Computed properties of Ru2CuAl6 (C2/c)

Ru2CuAl6 was modelled from Ag2CuAl6 (Immm) by replacing Ag by Ru, then rearranging the Cu and Ru atoms into a pattern of space group C2/c.

r2SCAN: meta-GGA DFT (our DFT code), gave the structure
HSE06: hybrid DFT (our DFT code), at the r2SCAN geometry
PBEsol: plane-wave DFT (our DFT code), relaxed for itself
MACE-MPA-0: machine-learned potential, relaxed for itself

Computing times, on virtual CPUs of a shared AMD EPYC server
Method | k-points | One run
r2SCAN (our DFT code) | 5×5×4 | 2.3 min on 1 CPU
r2SCAN (VASP) | 5×5×4 | not given
PBEsol (our DFT code) | 5×5×4 | 69 s on 1 CPU
OFR2 (VASP) | 5×5×4 | not given
r2SCAN+SOC (our DFT code) | 5×5×4 | 2.6 min on 2 CPUs
HSE06 (our DFT code) | 5×5×4 | 2.8 min on 6 CPUs
MACE-MPA-0 | n/a | under 1 s on 1 CPU
PBEsol+DMFT (w2dynamics) | 6×6×6 | not given
One run is the wall time to compute the 18-atom cell from scratch, at fixed geometry with those k-points, plus any analysis of its bands, orbitals and charges, which differs between methods. DMFT's k-points and times are for primitive cells, which can have fewer atoms, and one run covers its bands and all the iterations of its loop.

HSE06 tends to make a metal's bands too wide and its moments too large, so a GGA is often nearer to measurement. The density of states is a broadened average over interpolated bands, and can be 20% or more from the value at the Fermi level itself. The k-mesh alone can make changes of about 3% in the density of states, so its trend here is hardly resolved.

data_Ru2CuAl6
_symmetry_space_group_name_H-M 'C2/c'
_symmetry_Int_Tables_number 15
_cell_length_a 7.153
_cell_length_b 12.371
_cell_length_c 7.085
_cell_angle_alpha 90
_cell_angle_beta 109.43
_cell_angle_gamma 90
loop_
_atom_site_label
_atom_site_fract_x
_atom_site_fract_y
_atom_site_fract_z
Al1 0.1273 0.0858 0.1261
Al2 0.1204 0.4187 0.1247
Al3 0.3727 0.2517 0.3743
Cu1 0 0.0795 0.75
Ru1 0 0.586 0.25
Ru2 0 0.2506 0.25

At 0 K, PBEsol finds no imaginary vibration at the zone centre.

Property | r2SCAN | HSE06 | PBEsol | MACE-MPA-0
Formation energy (eV/atom) | −0.303 | n/a | −0.248 | −0.317
Volume per atom (Å³) | 16.43 | n/a | 16.34 | 16.75
Bulk modulus (GPa) | n/a | n/a | 116 | 103
Density of states within 0.4 eV of E_F (states/eV per atom) | 0.45 | 0.39 | 0.47 | n/a
Shear modulus (GPa) | n/a | n/a | 32 | 33
Debye temperature from elasticity (K) | n/a | n/a | 342 | 348

It has no band gap in r2SCAN. It has none in HSE06 either. Dynamical mean-field theory (PBEsol+DMFT in w2dynamics; U = 4.7 eV and J = 0.62 eV on Ru d) describes the paramagnet at 600 K. Such results depend on U and J. The paramagnet is a Fermi liquid. It has a mass enhancement of 1.1 and no large unscreened d moment.